Orthorhombic Hf2RuIrO8 from first principles

This crystal was derived from HfIrO4 (Cmmm; itself made from IrO2 by substitution) by replacing 50% of the Ir by Ru in an ordered pattern.

How was it computed?
The geometry is from PBEsol (VASP, 520 eV cutoff) under symmetry constraints. Values from the machine-learned potential SevenNet-0 follow a separate relaxation.

Computing times, on virtual CPUs of a shared server
Method | k-points | One run
PBEsol (VASP) | 7×7×7 | 3.8 min on 6 CPUs
SevenNet-0 | n/a | under 1 s on 1 CPU
One run is the wall time to compute the 12-atom cell from scratch, at fixed geometry with those k-points, plus any analysis of its bands, orbitals and charges, which differs between methods.

PBEsol often misses the gap of magnetic compounds like this one. The density of states is a broadened average over interpolated bands, and can be 20% or more from the value at the Fermi level itself. The spins were started parallel, and another order may lie lower.

Where are the atoms?
The crystal is orthorhombic (Immm). Its primitive cell in POSCAR format:
Hf2RuIrO8
1.0
-3.294 -3.301 -3.1757
-3.294 3.301 -3.1757
3.294 3.301 -3.1757
O Hf Ru Ir
8 2 1 1
Direct
0.8145 0.6831 0.4976
0.3193 0.6831 0.0024
0.75 0.1995 0.5505
0.25 0.1982 0.0518
0.1807 0.3169 0.4976
0.6855 0.3169 0.0024
0.75 0.8005 0.9495
0.25 0.8018 0.4482
0.9996 0 0.9996
0.5004 0 0.5004
0.75 0.5 0.25
0.25 0.5 0.75

What does the calculation predict?
Property | PBEsol | SevenNet-0
Formation energy (eV/atom) | −2.205 | −2.134
Spin moment per atom (μB) | 0.10 | n/a
Volume per atom (Å³) | 11.51 | 11.99
Bulk modulus (GPa) | n/a | 207
Density of states within 0.4 eV of E_F (states/eV per atom) | 0.44 | n/a

It has no band gap in PBEsol, and the states at the Fermi level are mainly Ru d, Ir d and O p.

What is known of its stability?
At 0 K, SevenNet-0 finds no imaginary vibration at the zone centre. Its PBEsol energy of mixing from HfIrO4 and HfRuO4 in the Cmmm structure is −4 meV/atom.